Relaxed structures: InAlO3

Biaxial strain was applied to InAlO3 in the (0001) plane. Positive strain is tensile. Indices refer to the conventional cell of the ordered crystal (R3c). The atoms and the rest of the lattice relaxed, so that the only stress is the imposed one.

InAlO3 (R3c), -2% biaxial strain in the (0001) plane, relaxed in PBE (VASP):
{"group": "R3c", "cell": {"a": 5.095, "c": 13.706}, "sites": [["Al", "6a", 0, 0, 0.35], ["In", "6a", 0, 0, 0.1319], ["O", "18b", 0.0684, 0.3429, 0.4227]]}

InAlO3 (R3c), -1% biaxial strain in the (0001) plane, relaxed in PBE (VASP):
{"group": "R3c", "cell": {"a": 5.147, "c": 13.61}, "sites": [["Al", "6a", 0, 0, 0.3505], ["In", "6a", 0, 0, 0.1312], ["O", "18b", 0.0676, 0.3433, 0.4228]]}

InAlO3 (R3c), +2% biaxial strain in the (0001) plane, relaxed in PBE (VASP):
{"group": "R3c", "cell": {"a": 5.303, "c": 13.341}, "sites": [["Al", "6a", 0, 0, 0.3519], ["In", "6a", 0, 0, 0.1294], ["O", "18b", 0.0654, 0.3442, 0.4229]]}

InAlO3 (R3c), +2% biaxial strain in the (0001) plane, other dimensions held, relaxed in PBE (VASP):
{"group": "R3c", "cell": {"a": 5.303, "c": 13.516}, "sites": [["Al", "6a", 0, 0, 0.3519], ["In", "6a", 0, 0, 0.1311], ["O", "18b", 0.0648, 0.3442, 0.4223]]}
